Relaxed structures: MnFeNi2

Films of MnFeNi2 with (110) faces were cut to different thicknesses. Each has the bulk's composition, and bare surfaces. Indices refer to the conventional cell of the ordered crystal (Pmmm). On the tetragonal axes of the simpler crystal in which Mn and Fe aren't told apart, (110) is of the type {101}. The in-plane lattice was held at the bulk's, and all atoms relaxed.

The (110) surface of MnFeNi2 (Pmmm), 4.0 Å film, spin-polarized, not the ground state, relaxed in PBEsol (VASP):
8
Lattice="4.9001 0 0 0 4.3087 0 0 0 15.013" pbc="T T F"
Mn 2.45 3.305 6.244
Fe 0 3.305 6.407
Ni 1.223 1.151 6.625
Ni 3.677 1.151 6.625
Ni 1.223 3.309 8.388
Ni 3.677 3.309 8.388
Fe 0 1.154 8.606
Mn 2.45 1.154 8.769
